Relaxed structures: InAlN2

In InAlN2, every N atom was replaced by P, As or Sb. Each began in the structure of InAlN2, and the atoms and the lattice relaxed within its symmetry.

InAlN2 (Pmn21), relaxed in RPBE+D3 (VASP):
{"group": "Pmn2_1", "cell": {"a": 3.307, "b": 5.892, "c": 5.329}, "sites": [["Al", "2a", 0, 0.0798, 0.9953], ["In", "2a", 0, 0.3997, 0.4954], ["N", "2a", 0, 0.0486, 0.358], ["N", "2a", 0, 0.3863, 0.9013]]}

InAlN2 (Pmn21), relaxed in PBE (CP2K):
{"group": "Pmn2_1", "cell": {"a": 3.33, "b": 5.915, "c": 5.355}, "sites": [["Al", "2a", 0, 0.0799, 0.9954], ["In", "2a", 0, 0.4007, 0.4952], ["N", "2a", 0, 0.0492, 0.3583], ["N", "2a", 0, 0.3863, 0.901]]}

InAlP2 (Pmn21), relaxed in RPBE+D3 (VASP):
{"group": "Pmn2_1", "cell": {"a": 4.021, "b": 6.988, "c": 6.593}, "sites": [["Al", "2a", 0, 0.0792, 0.9992], ["In", "2a", 0, 0.4074, 0.5004], ["P", "2a", 0, 0.0623, 0.3637], ["P", "2a", 0, 0.3994, 0.8867]]}

InAlP2 (Pmn21), relaxed in PBE (CP2K):
{"group": "Pmn2_1", "cell": {"a": 4.044, "b": 7.025, "c": 6.627}, "sites": [["Al", "2a", 0, 0.0788, 0.9996], ["In", "2a", 0, 0.4089, 0.4998], ["P", "2a", 0, 0.0632, 0.3643], ["P", "2a", 0, 0.3985, 0.8863]]}

InAlAs2 (Pmn21), relaxed in PBEsol (GPAW):
{"group": "Pmn2_1", "cell": {"a": 4.151, "b": 7.181, "c": 6.8}, "sites": [["Al", "2a", 0, 0.0793, 0.0003], ["As", "2a", 0, 0.0647, 0.3658], ["As", "2a", 0, 0.4018, 0.8843], ["In", "2a", 0, 0.4091, 0.4996]]}

InAlAs2 (Pmn21), relaxed in RPBE+D3 (VASP):
{"group": "Pmn2_1", "cell": {"a": 4.179, "b": 7.254, "c": 6.851}, "sites": [["Al", "2a", 0, 0.0796, 0.9995], ["As", "2a", 0, 0.0625, 0.364], ["As", "2a", 0, 0.4007, 0.8862], ["In", "2a", 0, 0.4072, 0.5003]]}

InAlAs2 (Pmn21), relaxed in PBE (CP2K):
{"group": "Pmn2_1", "cell": {"a": 4.212, "b": 7.308, "c": 6.903}, "sites": [["Al", "2a", 0, 0.0788, 0], ["As", "2a", 0, 0.0641, 0.365], ["As", "2a", 0, 0.3994, 0.8854], ["In", "2a", 0, 0.4094, 0.4996]]}

InAlSb2 (Pmn21), relaxed in RPBE+D3 (VASP):
{"group": "Pmn2_1", "cell": {"a": 4.511, "b": 7.816, "c": 7.402}, "sites": [["Al", "2a", 0, 0.08, 0.9994], ["In", "2a", 0, 0.4085, 0.5008], ["Sb", "2a", 0, 0.0664, 0.3654], ["Sb", "2a", 0, 0.4039, 0.8844]]}

InAlSb2 (Pmn21), relaxed in PBE (CP2K):
{"group": "Pmn2_1", "cell": {"a": 4.54, "b": 7.87, "c": 7.458}, "sites": [["Al", "2a", 0, 0.0788, 0.9999], ["In", "2a", 0, 0.4108, 0.5003], ["Sb", "2a", 0, 0.068, 0.3661], ["Sb", "2a", 0, 0.402, 0.8836]]}
